Relaxed structures: V2O5

In V2O5, one V atom in 8 was replaced by Si, Ru or Ir. All runs used one cell of 28 atoms, in which the atoms and the lattice relaxed.

V2O5 (started in C2/c), relaxed in LC-ωPBE:
{"group": "P-1", "cell": {"a": 4.641, "b": 5.41, "c": 6.296, "alpha": 103.12, "beta": 111.62, "gamma": 90.03}, "sites": [["O", "2i", 0.1192, 0.7499, 0.9999], ["O", "2i", 0.1361, 0.6313, 0.4071], ["O", "2i", 0.2708, 0.1315, 0.407], ["O", "2i", 0.3196, 0.0128, 0.78], ["O", "2i", 0.4609, 0.5129, 0.7803], ["V", "2i", 0.0929, 0.7665, 0.7161], ["V", "2i", 0.3765, 0.7333, 0.2834]]}

Si substituting for V in V2O5 (C2/c), 1 in 8, spin-polarized, relaxed in HSE06:
28
Lattice="5.9806 -2.3879 0.028 -1.2565 4.7311 5.1654 -1.152 -4.5534 5.0286" pbc="T T T"
O 5.675 -2.918 1.177
V 1.269 -1.071 1.202
O 3.17 -2.067 1.874
O 0.803 -2.456 2.497
O 3.924 0.229 2.654
O 1.613 -0.179 3.231
V 0.94 -3.467 3.775
V 3.599 -1.216 3.866
O -0.769 0.628 3.857
Si 0.826 1.282 4.132
O 2.523 -2.632 4.436
O 2.421 1.986 4.441
O 3.475 -4.945 5.1
O 0.113 -1.98 5.087
O 0.116 2.671 5.051
O 3.503 -0.322 5.164
O 1.089 -4.252 5.711
O 1.066 0.451 5.685
V 2.761 -3.307 6.367
O 4.41 -2.818 6.386
V 2.596 1.271 6.408
V 0.047 -1.257 6.506
O 1.934 -1.928 6.964
O -0.442 -2.446 7.618
O 2.757 0.319 7.721
O 0.407 -0.115 8.31
O -2.101 0.713 8.929
V 2.284 -1.118 8.957

Si substituting for V in V2O5 (C2/c), 1 in 8, spin-polarized, relaxed in PBEsol:
28
Lattice="5.9475 -2.3195 0.0342 -1.2366 4.6137 5.0727 -1.2074 -4.5906 5.0582" pbc="T T T"
O 5.623 -2.817 1.232
V 1.314 -1.057 1.251
O 3.072 -2.002 1.883
O 0.72 -2.498 2.468
O 3.991 0.245 2.611
O 1.628 -0.224 3.202
V 0.817 -3.466 3.792
V 3.49 -1.204 3.809
O -0.827 0.545 3.801
Si 0.811 1.131 4.04
O 2.464 -2.617 4.412
O 2.399 1.951 4.374
O 0.077 -2.087 5.04
O 0.119 2.547 4.984
O 3.405 -4.879 5.149
O 3.444 -0.27 5.148
O 1.047 0.352 5.627
O 1.057 -4.282 5.728
V 2.761 -3.36 6.324
V 2.656 1.184 6.343
O 4.4 -2.782 6.372
V 0.034 -1.337 6.502
O 1.862 -1.963 6.944
O -0.521 -2.555 7.586
O 2.75 0.247 7.688
O 0.429 -0.268 8.265
O 3.808 -1.786 8.887
V 2.166 -1.214 8.885

Si substituting for V in V2O5 (C2/c), 1 in 8, spin-polarized, relaxed in r2SCAN:
28
Lattice="5.9694 -2.3576 0.022 -1.2549 4.6817 5.1204 -1.1865 -4.5746 5.0391" pbc="T T T"
O 5.648 -2.862 1.188
V 1.287 -1.069 1.208
O 3.121 -2.023 1.868
O 0.757 -2.486 2.456
O 3.942 0.251 2.657
O 1.62 -0.205 3.219
V 0.866 -3.478 3.77
V 3.555 -1.217 3.842
O -0.788 0.572 3.83
Si 0.806 1.227 4.087
O 2.496 -2.636 4.414
O 2.406 1.968 4.39
O 0.092 -2.015 5.026
O 0.107 2.628 4.98
O 3.436 -4.927 5.148
O 3.477 -0.311 5.175
O 1.06 -4.26 5.717
O 1.051 0.42 5.654
V 2.757 -3.33 6.339
O 4.404 -2.797 6.375
V 2.612 1.234 6.376
V 0.042 -1.304 6.488
O 1.894 -1.93 6.937
O -0.489 -2.526 7.575
O 2.751 0.305 7.727
O 0.408 -0.204 8.29
V 2.208 -1.154 8.923
O -2.133 0.621 8.885

Si substituting for V in V2O5 (C2/c), 1 in 8, spin-polarized, relaxed in LC-ωPBE:
28
Lattice="5.9867 -2.3981 0.0127 -1.2718 4.7495 5.1765 -1.1521 -4.5383 5.0128" pbc="T T T"
O 5.696 -2.929 1.156
V 1.258 -1.056 1.182
O 3.187 -2.075 1.864
O 0.813 -2.471 2.486
O 3.924 0.244 2.65
O 1.599 -0.177 3.23
V 0.98 -3.467 3.747
V 3.606 -1.221 3.872
O -0.777 0.653 3.853
Si 0.824 1.307 4.131
O 2.526 -2.633 4.42
O 2.415 1.973 4.45
O 3.492 -4.975 5.064
O 0.092 -1.943 5.084
O 0.102 2.706 5.056
O 3.511 -0.339 5.152
O 1.091 -4.228 5.694
O 1.042 0.47 5.686
V 2.734 -3.282 6.376
O 4.395 -2.797 6.351
V 2.555 1.294 6.409
V 0.001 -1.223 6.477
O 1.94 -1.917 6.955
O -0.442 -2.412 7.599
O 2.744 0.347 7.701
O 0.385 -0.078 8.299
O -2.119 0.734 8.93
V 2.303 -1.12 8.951

Ru substituting for V in V2O5 (C2/c), 1 in 8, spin-polarized, relaxed in HSE06:
28
Lattice="5.9659 -2.3492 0.0113 -1.2571 4.6806 5.2018 -1.2276 -4.6408 5.1727" pbc="T T T"
V 1.304 -1.051 1.291
O -0.3 -0.541 1.286
O 3.116 -2.075 1.894
O 0.752 -2.609 2.514
O 3.995 0.27 2.651
O 1.656 -0.343 3.229
V 0.877 -3.527 3.831
O 4.987 -1.806 3.866
V 3.355 -1.209 3.927
Ru 0.808 1.176 4.024
O 2.432 -2.657 4.503
O 2.516 1.993 4.522
O 0.071 -1.998 5.142
O 0.073 2.675 5.147
O 3.418 -4.963 5.225
O 3.404 -0.315 5.242
O 1.034 -4.309 5.88
O 1.041 0.336 5.876
V 2.636 -3.427 6.526
O 4.395 -2.868 6.464
V 0.014 -1.151 6.488
V 2.625 1.211 6.545
O 1.873 -2.032 7.12
O -0.531 -2.541 7.667
O 2.743 0.278 7.855
O 0.389 -0.261 8.465
V 2.202 -1.195 9.123
O -2.147 0.609 9.098

Ru substituting for V in V2O5 (C2/c), 1 in 8, spin-polarized, relaxed in PBEsol:
28
Lattice="5.9752 -2.3314 0.0259 -1.2429 4.6538 5.126 -1.2329 -4.6465 5.1217" pbc="T T T"
O 5.662 -2.847 1.313
V 1.346 -1.048 1.3
O 3.087 -2.031 1.875
O 0.735 -2.605 2.466
O 4.032 0.253 2.642
O 1.665 -0.362 3.205
V 0.82 -3.534 3.811
O 5.014 -1.826 3.85
V 3.347 -1.21 3.861
Ru 0.785 1.153 4.005
O 2.446 -2.658 4.455
O 2.51 1.987 4.456
O 0.1 -2.05 5.043
O 0.074 2.638 5.042
O 3.405 -4.919 5.211
O 3.4 -0.272 5.204
O 1.034 -4.313 5.826
O 1.044 0.319 5.812
V 2.723 -3.419 6.437
O 4.414 -2.844 6.41
V 0.07 -1.211 6.446
V 2.703 1.205 6.453
O 1.866 -2.008 7.036
O -0.528 -2.563 7.557
O 2.77 0.26 7.792
O 0.419 -0.315 8.376
V 2.175 -1.201 8.998
O -2.149 0.554 8.974

Ru substituting for V in V2O5 (C2/c), 1 in 8, spin-polarized, relaxed in r2SCAN:
28
Lattice="5.9793 -2.3395 0.0097 -1.2581 4.6692 5.1641 -1.2423 -4.6487 5.1493" pbc="T T T"
O 5.666 -2.853 1.299
V 1.332 -1.049 1.288
O 3.097 -2.043 1.876
O 0.726 -2.621 2.469
O 4.029 0.273 2.66
O 1.66 -0.364 3.215
V 0.827 -3.538 3.813
O 5.003 -1.836 3.848
V 3.343 -1.21 3.895
Ru 0.782 1.162 4.006
O 2.437 -2.661 4.472
O 2.511 1.994 4.482
O 0.076 -2.024 5.067
O 0.057 2.663 5.071
O 3.41 -4.945 5.236
O 3.401 -0.296 5.237
O 1.033 0.327 5.848
O 1.023 -4.316 5.856
O 4.403 -2.842 6.431
V 2.693 -3.421 6.483
V 0.043 -1.191 6.459
V 2.672 1.213 6.501
O 1.859 -2.012 7.07
O -0.551 -2.567 7.586
O 2.759 0.28 7.84
O 0.394 -0.3 8.425
O -2.167 0.565 9.037
V 2.168 -1.195 9.063

Ru substituting for V in V2O5 (C2/c), 1 in 8, spin-polarized, relaxed in LC-ωPBE:
28
Lattice="5.9939 -2.3575 0.0104 -1.2654 4.6932 5.2034 -1.2236 -4.6304 5.1567" pbc="T T T"
V 1.27 -1.041 1.282
O -0.289 -0.541 1.276
O 3.155 -2.09 1.9
O 0.779 -2.609 2.52
O 3.986 0.279 2.643
O 1.648 -0.32 3.23
V 0.945 -3.524 3.821
O 5.004 -1.797 3.85
V 3.419 -1.218 3.934
Ru 0.85 1.182 4.002
O 2.455 -2.672 4.502
O 2.531 1.967 4.532
O 0.056 -1.945 5.138
O 3.46 -5 5.199
O 3.445 -0.347 5.237
O 0.077 2.71 5.164
O 1.043 -4.273 5.852
O 1.048 0.361 5.871
O 4.419 -2.862 6.448
V 2.586 -3.421 6.515
V -0.026 -1.101 6.459
V 2.585 1.22 6.542
O 1.9 -2.033 7.119
O -0.517 -2.535 7.66
O 2.748 0.294 7.837
O 0.377 -0.23 8.447
V 2.268 -1.206 9.116
O -2.152 0.625 9.09

Ir substituting for V in V2O5 (C2/c), 1 in 8, spin-polarized, relaxed in HSE06:
28
Lattice="6.0547 -2.3859 0.0875 -1.2377 4.6836 5.1815 -1.1462 -4.6256 5.1511" pbc="T T T"
O -0.273 -0.54 1.246
V 1.315 -1.054 1.294
O 3.213 -2.098 1.941
O 0.834 -2.561 2.54
O 4.048 0.211 2.676
O 1.664 -0.291 3.265
V 0.99 -3.489 3.859
O 5.123 -1.864 3.923
V 3.557 -1.247 3.928
Ir 0.897 1.149 4.114
O 2.531 -2.669 4.53
O 2.607 1.963 4.573
O 0.134 2.63 5.136
O 3.533 -4.952 5.223
O 0.166 -2.008 5.167
O 3.543 -0.328 5.229
O 1.122 -4.336 5.899
O 1.158 0.332 5.893
V 2.811 -3.406 6.542
O 4.497 -2.866 6.509
V 2.725 1.193 6.549
V 0.029 -1.258 6.575
O 2 -2.047 7.154
O -0.467 -2.517 7.621
O 2.858 0.245 7.857
O 0.446 -0.226 8.457
V 2.399 -1.201 9.113
O -2.07 0.646 9.067

Ir substituting for V in V2O5 (C2/c), 1 in 8, spin-polarized, relaxed in PBEsol:
28
Lattice="6.0115 -2.3454 0.0613 -1.2357 4.6413 5.1031 -1.2025 -4.655 5.1233" pbc="T T T"
V 1.352 -1.044 1.315
O -0.3 -0.515 1.281
O 3.119 -2.041 1.894
O 0.767 -2.609 2.467
O 4.049 0.232 2.645
O 1.669 -0.362 3.213
V 0.877 -3.521 3.823
O 5.058 -1.857 3.875
V 3.437 -1.233 3.854
Ir 0.832 1.131 4.05
O 2.48 -2.679 4.463
O 2.552 1.954 4.47
O 0.094 2.611 5.022
O 0.139 -2.067 5.053
O 3.443 -4.928 5.219
O 3.457 -0.285 5.199
O 1.062 -4.337 5.847
O 1.098 0.305 5.813
V 2.781 -3.424 6.444
O 4.455 -2.857 6.439
V 0.054 -1.288 6.497
V 2.75 1.179 6.456
O 1.921 -2.026 7.053
O -0.509 -2.591 7.531
O 2.81 0.235 7.796
O 0.441 -0.334 8.369
V 2.26 -1.23 8.985
O -2.12 0.553 8.956

Ir substituting for V in V2O5 (C2/c), 1 in 8, spin-polarized, relaxed in r2SCAN:
28
Lattice="6.0309 -2.3587 0.0594 -1.2464 4.6555 5.1371 -1.1961 -4.6507 5.1447" pbc="T T T"
V 1.337 -1.045 1.302
O -0.294 -0.514 1.268
O 3.148 -2.055 1.904
O 0.773 -2.61 2.478
O 4.057 0.239 2.668
O 1.665 -0.346 3.23
V 0.904 -3.516 3.831
O 5.074 -1.876 3.886
V 3.474 -1.238 3.886
Ir 0.847 1.133 4.068
O 2.488 -2.68 4.486
O 2.568 1.96 4.502
O 0.096 2.62 5.049
O 0.13 -2.04 5.082
O 3.47 -4.944 5.243
O 3.488 -0.309 5.224
O 1.112 0.315 5.848
O 1.067 -4.341 5.876
V 2.789 -3.417 6.491
O 4.463 -2.847 6.469
V 0.033 -1.292 6.529
V 2.73 1.183 6.499
O 1.93 -2.03 7.091
O -0.526 -2.591 7.552
O 2.822 0.249 7.84
O 0.427 -0.311 8.414
V 2.289 -1.22 9.048
O -2.124 0.569 9.011

Ir substituting for V in V2O5 (C2/c), 1 in 8, spin-polarized, relaxed in r2SCAN+rVV10:
28
Lattice="6.0085 -2.3425 0.0446 -1.2505 4.6325 5.1022 -1.2103 -4.6352 5.114" pbc="T T T"
V 1.336 -1.037 1.289
O -0.298 -0.497 1.266
O 3.122 -2.031 1.881
O 0.753 -2.615 2.437
O 4.047 0.253 2.658
O 1.656 -0.359 3.204
V 0.873 -3.51 3.797
O 5.043 -1.879 3.846
V 3.442 -1.233 3.856
Ir 0.827 1.124 4.031
O 2.466 -2.674 4.449
O 2.547 1.949 4.462
O 0.112 -2.027 5.018
O 0.077 2.615 4.992
O 3.445 -4.927 5.224
O 3.464 -0.307 5.202
O 1.047 -4.315 5.833
O 1.09 0.314 5.81
V 2.769 -3.398 6.443
O 4.435 -2.814 6.416
V 0.023 -1.29 6.474
V 2.718 1.181 6.453
O 1.898 -2.008 7.033
O -0.551 -2.6 7.479
O 2.803 0.259 7.801
O 0.413 -0.331 8.359
V 2.247 -1.218 8.985
O -2.14 0.543 8.952

Ir substituting for V in V2O5 (C2/c), 1 in 8, spin-polarized, relaxed in LC-ωPBE:
28
Lattice="6.0967 -2.4115 0.0899 -1.25 4.7204 5.2084 -1.1192 -4.5926 5.1243" pbc="T T T"
O -0.251 -0.538 1.227
V 1.298 -1.05 1.269
O 3.276 -2.124 1.949
O 0.883 -2.537 2.552
O 4.048 0.208 2.681
O 1.652 -0.244 3.284
V 1.058 -3.48 3.849
O 5.172 -1.853 3.914
V 3.624 -1.254 3.953
Ir 0.924 1.167 4.123
O 2.577 -2.667 4.536
O 2.631 1.951 4.611
O 3.61 -4.986 5.188
O 0.171 -1.94 5.168
O 3.596 -0.35 5.234
O 0.143 2.674 5.169
O 1.163 -4.294 5.869
O 1.167 0.368 5.909
V 2.811 -3.376 6.542
O 4.529 -2.84 6.476
V -0.012 -1.189 6.547
V 2.711 1.227 6.569
O 2.067 -2.038 7.165
O -0.435 -2.443 7.612
O 2.889 0.274 7.853
O 0.451 -0.149 8.459
V 2.487 -1.187 9.128
O -2.053 0.698 9.079
